Relaxed structures: K2La2Sb2O

In K2La2Sb2O, every K atom was replaced by Na, Rb, Cs or Tl. Each began in the structure of K2La2Sb2O, and the atoms and the lattice relaxed within its symmetry.

Rb2La2Sb2O (Imm2), held on the lattice of K2La2Sb2O, relaxed in PBE (VASP):
{"group": "Imm2", "cell": {"a": 4.949, "b": 4.959, "c": 17.676}, "sites": [["La", "2a", 0, 0, 0.498], ["La", "2b", 0, 0.5, 0.3331], ["O", "2b", 0, 0.5, 0.4612], ["Rb", "2a", 0, 0, 0.0157], ["Rb", "2b", 0, 0.5, 0.6793], ["Sb", "2b", 0, 0.5, 0.1427], ["Sb", "2b", 0, 0.5, 0.8701]]}
